Computed properties of TiNbRh4 (F-43m)

TiNbRh4 was built from TiNbCo4 (F-43m; itself made from NbCo2 by substitution) by replacing Co by Rh.

Method
PBEsol: plane-wave DFT (Quantum ESPRESSO), gave the structure
MACE-MPA-0: machine-learned potential, relaxed for itself
revPBE: plane-wave DFT (GPAW), relaxed for itself

Computing times, on virtual CPUs of a shared server
Method | k-points | One run
PBEsol (Quantum ESPRESSO) | 10×10×10 | 1.7 min on 6 CPUs
revPBE (GPAW) | 10×10×10 | not given
TPSS (VASP) | 10×10×10 | not given
MACE-MPA-0 | n/a | under 1 s on 1 CPU
One run is the wall time to compute the 6-atom cell from scratch, at fixed geometry with those k-points, plus any analysis of its bands, orbitals and charges, which differs between methods.

A machine-learned potential finds that this structure, once disturbed, distorts and gains at least 142 meV per atom. The density of states is a broadened average over interpolated bands, and can be 20% or more from the value at the Fermi level itself.

Structure
The crystal is cubic (F-43m). Its primitive cell in POSCAR format:
TiNbRh4
1.0
0 3.5636 3.5636
3.5636 0 3.5636
3.5636 3.5636 0
Ti Rh Nb
1 4 1
Direct
0 0 0
0.3747 0.8759 0.3747
0.3747 0.3747 0.8759
0.8759 0.3747 0.3747
0.3747 0.3747 0.3747
0.75 0.75 0.75

Properties
Property | PBEsol | MACE-MPA-0 | revPBE
Formation energy (eV/atom) | −0.259 | −0.295 | n/a
Volume per atom (Å³) | 15.09 | 15.50 | 15.88
Bulk modulus (GPa) | n/a | 213 | n/a
Density of states at E_F (states/eV per atom) | 1.44 | n/a | 1.55

It has no band gap in PBEsol, and the states at the Fermi level are mainly Rh d and Ti d.

Stability
At 0 K, MACE-MPA-0 finds it unstable, with imaginary vibration at the zone centre (down to 71i cm⁻¹).